Relaxed structures: K2MoO4

One point defect at a time was put into K2MoO4: O vacancy; Mo vacancy; O interstitial. The perfect cell has 28 atoms. Its lattice was held, and the atoms relaxed.

K2MoO4 (Fd-3m), relaxed in r2SCAN (VASP):
{"group": "Fd-3m", "origin": 2, "cell": {"a": 9.93}, "sites": [["K", "16d", 0, 0, 0.5], ["Mo", "8a", 0.125, 0.125, 0.125], ["O", "32e", 0.0216, 0.0216, 0.2284]]}

A neutral O vacancy in K2MoO4 (Fd-3m), 28-atom cell, relaxed in r2SCAN (VASP):
27
Lattice="0 -4.9648 -4.9648 0 -4.9648 4.9648 -9.9296 0 0" pbc="T T T"
Mo -4.946 -4.956 -4.956
O -5.991 -3.939 -3.939
K -1.244 -6.214 -3.695
K -8.674 -3.704 -3.704
O -1.385 -3.557 -3.557
Mo -2.627 -2.657 -2.657
Mo -7.468 -7.445 -2.48
O -6.447 -6.417 -1.452
O -3.513 -3.533 -1.396
K -1.244 -8.659 -1.25
K -3.738 -6.21 -1.245
K -6.195 -3.721 -1.233
K -8.636 -1.229 -1.229
O -1.009 -5.984 -1.019
O -8.894 -3.918 -1.001
O -5.981 -1.015 -1.015
Mo -9.925 -4.95 0.015
O -8.894 -5.966 1.047
O -1.011 -3.918 1.047
O -3.926 -1.03 1.03
K -6.195 -6.198 1.243
K -3.722 -3.72 1.244
O -3.513 -6.361 1.432
O -6.436 -3.501 1.464
O -8.494 -1.454 1.453
O -8.494 -3.512 3.511
O -3.926 -3.935 3.934

A neutral O vacancy in K2MoO4 (Fd-3m), 28-atom cell, relaxed in PBEsol (VASP):
27
Lattice="0 -4.9492 -4.9492 0 -4.9492 4.9492 -9.8985 0 0" pbc="T T T"
Mo -4.922 -4.936 -4.936
O -5.972 -3.922 -3.922
K -1.238 -6.195 -3.682
K -8.649 -3.692 -3.692
O -8.47 -6.395 -3.503
O -1.382 -3.549 -3.549
Mo -2.625 -2.655 -2.655
Mo -7.444 -7.42 -2.471
O -8.47 -8.452 -1.445
O -6.424 -6.392 -1.443
O -3.508 -3.529 -1.398
K -1.238 -8.631 -1.246
K -3.73 -6.194 -1.245
K -6.179 -3.708 -1.228
K -8.602 -1.221 -1.221
O -1.011 -5.967 -1.018
O -8.865 -3.901 -1.001
O -5.958 -1.01 -1.01
Mo -9.895 -4.933 0.016
O -8.865 -5.95 1.048
O -1.015 -3.902 1.047
O -3.905 -1.033 1.031
K -6.179 -6.177 1.242
K -3.708 -3.712 1.237
O -3.508 -6.347 1.42
O -6.412 -3.491 1.458
O -3.905 -3.918 3.916

A neutral Mo vacancy in K2MoO4 (Fd-3m), 28-atom cell, spin-polarized, relaxed in r2SCAN (VASP):
{"group": "P-4m2", "cell": {"a": 7.021, "c": 9.93}, "sites": [["K", "4j", 0, 0.244, 0.1328], ["K", "4k", 0.244, 0.5, 0.3803], ["Mo", "1b", 0.5, 0.5, 0], ["Mo", "2g", 0, 0.5, 0.7506], ["O", "4j", 0, 0.1515, 0.4248], ["O", "4j", 0, 0.2954, 0.856], ["O", "4k", 0.2094, 0.5, 0.649], ["O", "4k", 0.2934, 0.5, 0.1041]]}

A neutral Mo vacancy in K2MoO4 (Fd-3m), 28-atom cell, spin-polarized, relaxed in PBEsol (VASP):
{"group": "P-4m2", "cell": {"a": 6.999, "c": 9.898}, "sites": [["K", "4j", 0, 0.2441, 0.1324], ["K", "4k", 0.2449, 0.5, 0.3803], ["Mo", "1b", 0.5, 0.5, 0], ["Mo", "2g", 0, 0.5, 0.7503], ["O", "4j", 0, 0.1506, 0.4251], ["O", "4j", 0, 0.2947, 0.856], ["O", "4k", 0.21, 0.5, 0.6483], ["O", "4k", 0.2928, 0.5, 0.1045]]}

A neutral O interstitial in K2MoO4 (Fd-3m), 28-atom cell, relaxed in r2SCAN (VASP):
29
Lattice="0 -4.9648 -4.9648 0 -4.9648 4.9648 -9.9296 0 0" pbc="T T T"
O -8.402 -6.334 -3.556
K -1.076 -6.25 -3.61
O -4.546 -5.984 -3.468
Mo -2.499 -2.501 -2.418
O -6.437 -6.444 -1.444
O -3.524 -3.565 -1.432
O -1.415 -1.534 -1.396
K -6.229 -3.759 -1.346
O -4.085 -8.795 -1.085
K -3.669 -6.197 -1.019
O -1.02 -6.045 -0.976
O -8.943 -3.943 -1.047
Mo -0.008 -4.968 0.013
O -3.493 -1.043 0.42
O -6.095 -8.798 0.889
O -8.888 -5.96 1.044
O -1.051 -3.959 1.038
K -8.762 -8.614 1.174
K -6.23 -6.151 1.197
K -3.774 -3.621 1.235
O -6.463 -3.512 1.408
O -1.521 -8.467 1.45
O -3.537 -6.374 1.602
Mo -7.452 -2.46 2.444
O -8.553 -3.458 3.422
K -8.719 -6.187 3.703
K -1.358 -3.827 3.743
O -6.077 -5.914 3.861
Mo -5.069 -4.909 4.884

A neutral O interstitial in K2MoO4 (Fd-3m), 28-atom cell, relaxed in PBEsol (VASP):
29
Lattice="0 -4.9492 -4.9492 0 -4.9492 4.9492 -9.8985 0 0" pbc="T T T"
O -8.38 -6.31 -3.552
K -1.065 -6.239 -3.593
O -4.539 -5.965 -3.453
O -1.507 -3.495 -3.495
Mo -2.493 -2.493 -2.408
O -6.409 -6.418 -1.444
O -3.52 -3.554 -1.422
O -1.416 -1.52 -1.382
K -6.209 -3.752 -1.349
O -4.064 -8.768 -1.088
K -3.65 -6.179 -1.017
O -1.019 -6.031 -0.975
O -8.914 -3.926 -1.044
Mo -0.009 -4.953 0.014
O -3.481 -1.034 0.434
O -6.081 -8.765 0.885
O -8.856 -5.946 1.044
O -1.052 -3.947 1.041
K -8.733 -8.583 1.167
K -6.214 -6.132 1.189
K -3.768 -3.609 1.23
O -6.442 -3.505 1.395
O -3.527 -6.358 1.587
Mo -7.427 -2.451 2.432
O -8.527 -3.446 3.414
K -8.693 -6.167 3.689
K -1.357 -3.82 3.737
O -6.06 -5.897 3.841
Mo -5.052 -4.894 4.869
